Relaxed structures: Ga3PAs2

In strained Ga3PAs2, one P atom in 4 was replaced by C, Ge or Se. All runs used one cell of 24 atoms, in which the atoms and the lattice normal to the strained plane relaxed.

Ga3PAs2 (P3m1), under +0.5% of biaxial strain in the (0001) plane ({111} on the underlying cubic axes), relaxed in PBE:
{"group": "P3m1", "cell": {"a": 4.025, "c": 9.782}, "sites": [["As", "1a", 0, 0, 0.9138], ["As", "1b", "1/3", "2/3", 0.2533], ["Ga", "1a", 0, 0, 0.6598], ["Ga", "1b", "1/3", "2/3", 0.9998], ["Ga", "1c", "2/3", "1/3", 0.3396], ["P", "1c", "2/3", "1/3", 0.5836]]}

C substituting for P in Ga3PAs2 (P3m1), under +0.5% of biaxial strain in the (0001) plane ({111} on the underlying cubic axes), 1 in 4, relaxed in PBE:
{"group": "P3m1", "cell": {"a": 8.051, "c": 9.652}, "sites": [["As", "1b", "1/3", "2/3", 0.7521], ["As", "1c", "2/3", "1/3", 0.0845], ["As", "3d", 0.1643, 0.3286, 0.0928], ["As", "3d", 0.3261, 0.163, 0.7419], ["C", "1a", 0, 0, 0.4172], ["Ga", "1a", 0, 0, 0.6269], ["Ga", "1b", "1/3", "2/3", 0.0104], ["Ga", "1c", "2/3", "1/3", 0.3462], ["Ga", "3d", 0.1452, 0.2905, 0.3516], ["Ga", "3d", 0.3302, 0.1651, 0.9972], ["Ga", "3d", 0.5008, 0.0016, 0.6574], ["P", "3d", 0.0026, 0.5013, 0.4133]]}

Ge substituting for P in Ga3PAs2 (P3m1), under +0.5% of biaxial strain in the (0001) plane ({111} on the underlying cubic axes), 1 in 4, relaxed in PBE:
{"group": "P3m1", "cell": {"a": 8.051, "c": 9.849}, "sites": [["As", "1b", "1/3", "2/3", 0.7431], ["As", "1c", "2/3", "1/3", 0.0894], ["As", "3d", 0.1681, 0.3362, 0.0856], ["As", "3d", 0.3348, 0.1674, 0.7495], ["Ga", "1a", 0, 0, 0.6645], ["Ga", "1b", "1/3", "2/3", 0.9939], ["Ga", "1c", "2/3", "1/3", 0.3413], ["Ga", "3d", 0.1683, 0.3367, 0.3397], ["Ga", "3d", 0.3342, 0.1671, 0.0017], ["Ga", "3d", 0.5004, 0.0009, 0.6584], ["Ge", "1a", 0, 0, 0.4161], ["P", "3d", 0.0008, 0.5004, 0.4157]]}

Se substituting for P in Ga3PAs2 (P3m1), under +0.5% of biaxial strain in the (0001) plane ({111} on the underlying cubic axes), 1 in 4, relaxed in PBE:
{"group": "P3m1", "cell": {"a": 8.051, "c": 9.887}, "sites": [["As", "1b", "1/3", "2/3", 0.7461], ["As", "1c", "2/3", "1/3", 0.0879], ["As", "3d", 0.167, 0.3339, 0.0844], ["As", "3d", 0.3373, 0.1686, 0.7481], ["Ga", "1a", 0, 0, 0.6762], ["Ga", "1b", "1/3", "2/3", 0.9977], ["Ga", "1c", "2/3", "1/3", 0.3394], ["Ga", "3d", 0.0016, 0.5008, 0.6599], ["Ga", "3d", 0.1776, 0.3551, 0.3345], ["Ga", "3d", 0.3352, 0.1676, 0.0007], ["P", "3d", 0.501, 0.002, 0.4176], ["Se", "1a", 0, 0, 0.4169]]}
